Relaxed structures: Mg3Cd5Se8

In Mg3Cd5Se8, one Se atom in 16 (site 6 of 6) was replaced by S or As. All runs used one cell of 32 atoms, in which the atoms and the lattice relaxed.

S substituting for Se (site 6 of 6) in Mg3Cd5Se8 (Pm), 1 in 16, relaxed in r2SCAN (VASP):
32
Lattice="6.9578 0 7.4063 -6.9655 0 7.4135 6.9617 -8.5632 -0.0036" pbc="T T T"
Se 4.426 -6.353 1.286
Se 7.77 -8.551 2.388
Mg 3.456 -4.282 2.446
Se 4.342 -4.282 4.843
Cd 7.005 -4.282 4.834
Se 11.29 -8.561 4.944
Cd -0.017 -4.282 4.888
Cd 0.026 -0.016 4.937
Se -2.634 -0.002 4.951
Cd 3.49 -6.393 6.193
Se 7.792 -6.407 6.221
Cd 10.451 -6.4 6.212
Cd -3.472 -2.163 6.219
Cd 3.49 -2.17 6.193
Se 0.832 -6.392 6.255
Se 0.832 -2.171 6.255
Mg 6.939 -6.411 8.649
Mg 6.939 -2.153 8.649
Se 4.364 -6.351 8.697
Mg 0.043 -6.332 8.706
Se -2.54 -2.211 8.7
Mg 0.043 -2.232 8.706
Se 4.364 -2.213 8.697
Cd 10.431 -8.551 9.844
S 0.894 -4.282 9.81
Se 7.847 -4.282 9.795
Se 0.805 -0.013 9.802
Mg 3.362 -4.282 9.856
Cd -3.493 -0.012 9.852
Cd 6.984 -8.547 12.343
Se 4.279 -4.282 12.251
Se 0.827 -2.156 13.634

S substituting for Se (site 6 of 6) in Mg3Cd5Se8 (Pm), 1 in 16, relaxed in PBEsol (VASP):
32
Lattice="6.9289 0 7.3615 -6.9325 0 7.3649 6.9307 -8.5236 -0.0017" pbc="T T T"
Se 4.398 -6.337 1.273
Se 7.747 -8.512 2.386
Mg 3.438 -4.262 2.434
Se 4.332 -4.262 4.831
Cd 6.974 -4.262 4.81
Se 11.247 -8.522 4.916
Cd -0.015 -4.262 4.864
Se -2.614 -0.002 4.919
Cd 0.025 -0.015 4.905
Se 0.838 -6.366 6.2
Cd 3.475 -6.367 6.151
Se 7.769 -6.378 6.166
Cd 10.407 -6.375 6.171
Se 0.838 -2.158 6.2
Cd 3.475 -2.156 6.151
Cd -3.454 -2.149 6.175
Mg 6.908 -6.385 8.592
Se 4.333 -6.333 8.638
Se -2.535 -2.186 8.638
Se 4.333 -2.191 8.638
Mg 6.908 -2.139 8.592
Mg 0.047 -6.304 8.651
Mg 0.047 -2.219 8.651
Se 7.802 -4.262 9.744
Cd 10.386 -8.511 9.792
S 0.882 -4.262 9.763
Mg 3.345 -4.262 9.802
Cd -3.476 -0.012 9.796
Se 0.814 -0.011 9.751
Se 4.275 -4.262 12.194
Cd 6.954 -8.508 12.267
Se 0.836 -2.145 13.531

As substituting for Se (site 6 of 6) in Mg3Cd5Se8 (Pm), 1 in 16, spin-polarized, relaxed in r2SCAN (VASP):
32
Lattice="6.9446 0 7.3077 -7.0707 0 7.427 7.0077 -8.6525 -0.0597" pbc="T T T"
Se 4.429 -6.424 1.243
Mg 3.47 -4.326 2.395
Se 0.828 -0.088 2.413
Cd 6.826 -4.326 4.701
Se 11.326 -8.646 4.845
Se 4.197 -4.326 4.843
Cd -0.053 -4.326 4.888
Cd -0.023 -0.011 4.942
Se -2.69 -0.007 4.964
Cd 10.459 -6.449 6.05
Cd 3.408 -6.503 6.136
Se 7.794 -6.438 6.076
Cd 3.408 -2.149 6.136
Cd -3.557 -2.204 6.169
Se 0.754 -6.469 6.256
Se 0.754 -2.184 6.256
Mg 6.968 -6.446 8.511
Mg 6.968 -2.207 8.511
Se 4.401 -6.475 8.589
Se 4.401 -2.177 8.589
Mg -0.05 -6.564 8.72
Se -2.641 -2.228 8.67
Mg -0.05 -2.089 8.72
Mg 3.482 -4.326 9.639
Se 7.773 -8.564 9.721
Cd 10.436 -8.641 9.698
As 0.874 -4.326 9.742
Se 7.833 -4.326 9.694
Cd -3.579 -0.011 9.817
Se 4.218 -4.326 12.118
Cd 6.921 -8.642 12.25
Se 0.723 -2.214 13.503

As substituting for Se (site 6 of 6) in Mg3Cd5Se8 (Pm), 1 in 16, spin-polarized, relaxed in PBEsol (VASP):
32
Lattice="6.9268 0 7.2604 -7.0363 0 7.3634 6.9816 -8.609 -0.0515" pbc="T T T"
Se 4.388 -6.41 1.232
Mg 3.458 -4.305 2.389
Se 0.836 -0.084 2.402
Cd 6.818 -4.305 4.65
Se 11.296 -8.605 4.825
Se 4.205 -4.305 4.837
Cd -0.041 -4.305 4.861
Se -2.667 -0.004 4.928
Cd -0.021 -0.015 4.903
Se 7.78 -6.406 6.007
Cd 10.423 -6.422 6.009
Cd 3.404 -6.472 6.1
Cd -3.541 -2.188 6.112
Cd 3.404 -2.137 6.1
Se 0.769 -6.438 6.197
Se 0.769 -2.171 6.197
Mg 6.954 -6.416 8.445
Mg 6.954 -2.193 8.445
Se 4.39 -6.457 8.533
Se 4.39 -2.152 8.533
Se -2.648 -2.2 8.595
Mg -0.059 -6.519 8.658
Mg -0.059 -2.09 8.658
Cd 10.4 -8.602 9.648
Mg 3.478 -4.305 9.587
Se 7.806 -4.305 9.641
Se 7.762 -8.525 9.663
As 0.887 -4.305 9.654
Cd -3.563 -0.007 9.751
Se 4.237 -4.305 12.061
Cd 6.905 -8.594 12.163
Se 0.744 -2.203 13.37
